Relaxed structures: BaW2O6

In BaW2O6, a fraction x of the W atoms was replaced by Mo. Every composition used one cell of 9 atoms with 2 of these sites, and the atoms and the lattice relaxed.

BaW2O6 (C2/m), relaxed in r2SCAN (VASP):
{"group": "C2/m", "cell": {"a": 5.107, "b": 8.901, "c": 6.049, "beta": 95.05}, "sites": [["Ba", "2a", 0, 0, 0], ["O", "4i", 0.1201, 0.5, 0.2808], ["O", "8j", 0.1859, 0.1871, 0.3233], ["W", "4h", 0, 0.3557, 0.5]]}

BaW2O6 (C2/m), relaxed in PBEsol (VASP):
{"group": "C2/m", "cell": {"a": 5.089, "b": 8.88, "c": 5.982, "beta": 95.1}, "sites": [["Ba", "2a", 0, 0, 0], ["O", "4i", 0.1194, 0.5, 0.2783], ["O", "8j", 0.1835, 0.187, 0.3219], ["W", "4h", 0, 0.3553, 0.5]]}

BaMo2O6 (C2/m), relaxed in PBEsol (VASP):
{"group": "C2/m", "cell": {"a": 4.994, "b": 8.993, "c": 5.969, "beta": 96.26}, "sites": [["Ba", "2a", 0, 0, 0], ["Mo", "4h", 0, 0.3586, 0.5], ["O", "4i", 0.1206, 0.5, 0.2822], ["O", "8j", 0.1838, 0.188, 0.3216]]}
